Computed properties of In2Sc4N3Sb3 (P3m1)

In2Sc4N3Sb3 was modelled from Ga2Al4N3Sb3 (P3m1; itself made from AlN by substitution) by replacing Ga by In, then replacing Al by Sc.

How was it computed?
The geometry is from r2SCAN+rVV10 (500 eV cutoff) under symmetry constraints. Values from rVV10 follow a separate relaxation.

Computing times, on virtual CPUs of a shared Intel Xeon (Granite Rapids) server
Method | k-points | One run
r2SCAN+rVV10 | 10×10×1 | 3.5 min on 1 CPU
rVV10 | 10×10×1 | 93 s on 1 CPU
r2SCAN+SOC | 10×10×1 | 5.9 min on 2 CPUs
One run is the wall time to compute the 12-atom cell from scratch, at fixed geometry with those k-points, plus any analysis of its bands, orbitals and charges, which differs between methods.

A machine-learned potential finds that this structure, once disturbed, distorts and gains at least 103 meV per atom. The density of states is a broadened average over interpolated bands, and can be 20% or more from the value at the Fermi level itself.

Where are the atoms?
The crystal is trigonal (P3m1). Its primitive cell in fractional coordinates:
a, b, c = 3.456, 3.456, 24.835 Å; α, β, γ = 90°, 90°, 120°
N 0 0 0.3314
N 0.6667 0.3333 0.4346
N 0 0 0.9561
Sc 0.6667 0.3333 0.3487
Sc 0 0 0.4535
Sc 0.6667 0.3333 0.667
Sc 0 0 0.8768
In 0 0 0.2371
In 0.6667 0.3333 0.9912
Sb 0.6667 0.3333 0.1046
Sb 0 0 0.5756
Sb 0.6667 0.3333 0.7835

What does the calculation predict?
Property | r2SCAN+rVV10 | rVV10
Formation energy (eV/atom) | −0.720 | −0.617
Volume per atom (Å³) | 21.40 | 22.28
Density of states within 0.4 eV of E_F (states/eV per atom) | 0.40 | 0.46

It has no band gap in r2SCAN+rVV10, and the states at the Fermi level are mainly Sc d and Sb p.